Relaxed structures: Ba2Pt6SiAs

Films of Ba2Pt6SiAs with (11-20) faces were cut to different thicknesses. Each has the bulk's composition, and bare surfaces. Indices refer to the conventional cell of the ordered crystal (R-3m). The in-plane lattice was held at the bulk's, and all atoms relaxed.

Ba2Pt6SiAs (R-3m), relaxed in PBEsol:
{"group": "R-3m", "cell": {"a": 6.676, "c": 16.188}, "sites": [["As", "3b", 0, 0, 0.5], ["Ba", "6c", 0, 0, 0.2897], ["Pt", "18h", 0.0641, 0.532, 0.7817], ["Si", "3a", 0, 0, 0]]}

The (11-20) surface of Ba2Pt6SiAs (R-3m), 6.7 Å film, relaxed in r2SCAN:
20
Lattice="6.6934 0.0211 0 -0.061 9.4768 0 0 0 19.0345" pbc="T T F"
Pt 1.232 4.379 6.724
Pt 5.4 5.118 6.724
As 3.347 0.011 7.68
Ba 6.103 2.116 7.778
Ba 0.529 7.382 7.778
Si 3.316 4.749 7.941
Pt 2.776 2.438 7.986
Pt 3.856 7.06 7.986
Pt 1.325 4.306 9.349
Pt 5.307 5.191 9.349
Pt 1.991 0.443 9.686
Pt 4.641 9.055 9.686
Pt 0.54 2.311 11.048
Pt 6.093 7.187 11.048
Si 0 0 11.094
Ba 3.907 2.654 11.256
Ba 2.726 6.844 11.256
As -0.031 4.738 11.355
Pt 2.084 0.37 12.311
Pt 4.549 9.128 12.311

The (11-20) surface of Ba2Pt6SiAs (R-3m), 6.7 Å film, relaxed in PBEsol:
20
Lattice="6.6312 0.0001 0 -0.0899 9.4092 0 0 0 19.0345" pbc="T T F"
Pt 1.2 4.336 6.733
Pt 5.342 5.073 6.733
As 3.316 0 7.669
Ba 6.035 2.093 7.821
Ba 0.507 7.316 7.821
Si 3.271 4.705 7.937
Pt 2.725 2.4 7.987
Pt 3.816 7.009 7.987
Pt 1.295 4.276 9.351
Pt 5.246 5.133 9.351
Pt 1.975 0.428 9.684
Pt 4.566 8.981 9.684
Pt 0.546 2.305 11.048
Pt 5.995 7.105 11.048
Si 0 0 11.098
Ba 3.867 2.612 11.213
Ba 2.674 6.798 11.213
As -0.045 4.705 11.365
Pt 2.071 0.369 12.301
Pt 4.47 9.041 12.301

The (11-20) surface of Ba2Pt6SiAs (R-3m), 10.0 Å film, relaxed in r2SCAN:
30
Lattice="6.6934 0.0211 0 -0.061 9.4768 0 0 0 22.3726" pbc="T T F"
Pt 1.251 4.396 6.613
Pt 5.382 5.102 6.613
As 3.347 0.011 7.817
Ba 6.107 2.132 7.761
Si 3.316 4.749 7.778
Ba 0.526 7.366 7.761
Pt 2.78 2.408 7.967
Pt 3.852 7.09 7.967
Pt 1.335 4.276 9.234
Pt 5.297 5.222 9.234
Pt 1.95 0.445 9.81
Pt 4.682 9.053 9.81
Si 0 0 11.186
Pt 0.594 2.342 11.186
Ba 3.847 2.727 11.186
As -0.031 4.738 11.186
Ba 2.786 6.771 11.186
Pt 6.038 7.156 11.186
Pt 1.95 0.445 12.562
Pt 4.682 9.053 12.562
Pt 1.335 4.276 13.139
Pt 5.297 5.222 13.139
Pt 2.78 2.408 14.406
Pt 3.852 7.09 14.406
As 3.347 0.011 14.555
Ba 6.107 2.132 14.611
Si 3.316 4.749 14.594
Ba 0.526 7.366 14.611
Pt 1.251 4.396 15.759
Pt 5.382 5.102 15.759

The (11-20) surface of Ba2Pt6SiAs (R-3m), 10.0 Å film, relaxed in PBEsol:
30
Lattice="6.6312 0.0001 0 -0.0899 9.4092 0 0 0 22.3726" pbc="T T F"
Pt 1.212 4.34 6.634
Pt 5.329 5.069 6.634
As 3.316 0 7.803
Ba 6.028 2.108 7.812
Si 3.271 4.705 7.795
Ba 0.513 7.301 7.812
Pt 2.728 2.37 7.98
Pt 3.814 7.04 7.98
Pt 1.307 4.236 9.245
Pt 5.235 5.174 9.245
Pt 1.956 0.435 9.821
Pt 4.585 8.975 9.821
Si 0 0 11.186
Pt 0.602 2.326 11.186
Ba 3.802 2.705 11.186
As -0.045 4.705 11.186
Ba 2.739 6.704 11.186
Pt 5.939 7.083 11.186
Pt 1.956 0.435 12.552
Pt 4.585 8.975 12.552
Pt 1.307 4.236 13.127
Pt 5.235 5.174 13.127
Pt 2.728 2.37 14.392
Pt 3.814 7.04 14.392
As 3.316 0 14.57
Ba 6.028 2.108 14.561
Si 3.271 4.705 14.577
Ba 0.513 7.301 14.561
Pt 1.212 4.34 15.738
Pt 5.329 5.069 15.738

The (11-20) surface of Ba2Pt6SiAs (R-3m), 13.4 Å film, relaxed in r2SCAN:
40
Lattice="6.6934 0.0211 0 -0.061 9.4768 0 0 0 25.7106" pbc="T T F"
Pt 1.252 4.405 6.655
Pt 5.38 5.093 6.655
As 3.347 0.011 7.752
Ba 6.104 2.136 7.753
Si 3.316 4.749 7.834
Ba 0.529 7.362 7.753
Pt 2.773 2.411 7.957
Pt 3.86 7.087 7.957
Pt 1.341 4.28 9.282
Pt 5.292 5.218 9.282
Pt 1.951 0.433 9.747
Pt 4.682 9.064 9.747
Si 0 0 11.096
Pt 0.578 2.341 11.177
Ba 3.838 2.742 11.18
As -0.031 4.738 11.249
Ba 2.795 6.756 11.18
Pt 6.054 7.157 11.177
Pt 1.976 0.448 12.476
Pt 4.656 9.05 12.476
Pt 1.34 4.301 13.235
Pt 5.292 5.197 13.235
As 3.347 0.011 14.462
Ba 6.172 2.028 14.53
Pt 2.738 2.408 14.533
Pt 3.895 7.09 14.533
Ba 0.46 7.47 14.53
Si 3.316 4.749 14.614
Pt 1.366 4.316 15.963
Pt 5.267 5.182 15.963
Pt 1.976 0.469 16.429
Pt 4.657 9.029 16.429
Pt 0.543 2.338 17.754
Pt 6.089 7.16 17.754
Si 0 0 17.877
Ba 3.906 2.634 17.958
As -0.031 4.738 17.959
Ba 2.726 6.864 17.958
Pt 2.064 0.344 19.056
Pt 4.568 9.154 19.056

The (11-20) surface of Ba2Pt6SiAs (R-3m), 13.4 Å film, relaxed in PBEsol:
40
Lattice="6.6312 0.0001 0 -0.0899 9.4092 0 0 0 25.7106" pbc="T T F"
Pt 1.213 4.351 6.68
Pt 5.328 5.058 6.68
As 3.316 0 7.751
Ba 6.026 2.111 7.813
Ba 0.515 7.298 7.813
Si 3.271 4.705 7.854
Pt 2.72 2.373 7.978
Pt 3.821 7.036 7.978
Pt 1.311 4.241 9.296
Pt 5.23 5.168 9.296
Pt 1.954 0.425 9.77
Pt 4.588 8.984 9.77
Si 0 0 11.111
Pt 0.586 2.331 11.186
Ba 3.799 2.717 11.192
Ba 2.742 6.692 11.192
Pt 5.955 7.079 11.186
As -0.045 4.705 11.25
Pt 1.971 0.453 12.481
Pt 4.57 8.956 12.481
Pt 1.299 4.251 13.229
Pt 5.242 5.158 13.229
As 3.316 0 14.46
Ba 6.102 1.988 14.519
Pt 2.685 2.374 14.524
Pt 3.857 7.035 14.524
Ba 0.439 7.421 14.519
Si 3.271 4.705 14.6
Pt 1.317 4.28 15.94
Pt 5.224 5.13 15.94
Pt 1.959 0.463 16.415
Pt 4.582 8.946 16.415
Pt 0.55 2.331 17.732
Pt 5.991 7.078 17.732
Si 0 0 17.857
Ba 3.876 2.594 17.897
Ba 2.665 6.815 17.897
As -0.045 4.705 17.96
Pt 2.057 0.353 19.031
Pt 4.484 9.056 19.031
